Relaxed structures: Ga5As2Sb3

In Ga5As2Sb3, every Ga atom was replaced by B, Al or In. Each began in the structure of Ga5As2Sb3, and the atoms and the lattice relaxed within its symmetry.

In5As2Sb3 (R3m), relaxed in PBE (VASP):
{"group": "R3m", "cell": {"a": 4.572, "c": 55.855}, "sites": [["As", "3a", 0, 0, 0.5519], ["As", "3a", 0, 0, 0.9475], ["In", "3a", 0, 0, 0.2047], ["In", "3a", 0, 0, 0.3984], ["In", "3a", 0, 0, 0.6001], ["In", "3a", 0, 0, 0.8015], ["In", "3a", 0, 0, 0.9954], ["Sb", "3a", 0, 0, 0.1531], ["Sb", "3a", 0, 0, 0.3473], ["Sb", "3a", 0, 0, 0.7502]]}

Al5As2Sb3 (R3m), held on the lattice of Ga5As2Sb3, relaxed in PBE (VASP):
{"group": "R3m", "cell": {"a": 4.274, "c": 52.216}, "sites": [["Al", "3a", 0, 0, 0.2049], ["Al", "3a", 0, 0, 0.3984], ["Al", "3a", 0, 0, 0.6], ["Al", "3a", 0, 0, 0.8016], ["Al", "3a", 0, 0, 0.9951], ["As", "3a", 0, 0, 0.5523], ["As", "3a", 0, 0, 0.9474], ["Sb", "3a", 0, 0, 0.1534], ["Sb", "3a", 0, 0, 0.3469], ["Sb", "3a", 0, 0, 0.7501]]}
